Relaxed structures: In4SeS3

In In4SeS3, every In atom was replaced by Al or Ga. Each began in the structure of In4SeS3, and the atoms and the lattice relaxed within its symmetry.

Ga4SeS3 (Pm), relaxed in PBE (GPAW) (doubtful: it relaxed to a cell whose proportions differ from the given one's by over 8%):
{"group": "Pm", "cell": {"a": 5.73, "b": 3.763, "c": 9.27, "beta": 90.71}, "sites": [["Ga", "1a", 0.0582, 0, 0.8718], ["Ga", "1a", 0.9211, 0, 0.1272], ["Ga", "1b", 0.425, 0.5, 0.3701], ["Ga", "1b", 0.5742, 0.5, 0.6237], ["S", "1a", 0.1828, 0, 0.3292], ["S", "1a", 0.8223, 0, 0.6603], ["S", "1b", 0.6831, 0.5, 0.172], ["Se", "1b", 0.3333, 0.5, 0.8457]]}
